Relaxed structures: TaC

In TaC, every Ta atom was replaced by Cr, Zr, Nb or Hf. Each began in the structure of TaC, and the atoms and the lattice relaxed within its symmetry.

TaC (Fm-3m), relaxed in optB88-vdW (VASP):
{"group": "Fm-3m", "cell": {"a": 4.484}, "sites": [["C", "4b", 0, 0, 0.5], ["Ta", "4a", 0, 0, 0]]}

CrC (Fm-3m), spin-polarized, relaxed in PBE (GPAW):
{"group": "Fm-3m", "cell": {"a": 4.106}, "sites": [["C", "4b", 0, 0, 0.5], ["Cr", "4a", 0, 0, 0]]}

ZrC (Fm-3m), relaxed in PBE (GPAW):
{"group": "Fm-3m", "cell": {"a": 4.701}, "sites": [["C", "4b", 0, 0, 0.5], ["Zr", "4a", 0, 0, 0]]}

HfC (Fm-3m), relaxed in optB88-vdW (VASP):
{"group": "Fm-3m", "cell": {"a": 4.648}, "sites": [["C", "4b", 0, 0, 0.5], ["Hf", "4a", 0, 0, 0]]}

ZrC (Fm-3m), held on the lattice of TaC, relaxed in PBE (GPAW):
{"group": "Fm-3m", "cell": {"a": 4.479}, "sites": [["C", "4b", 0, 0, 0.5], ["Zr", "4a", 0, 0, 0]]}
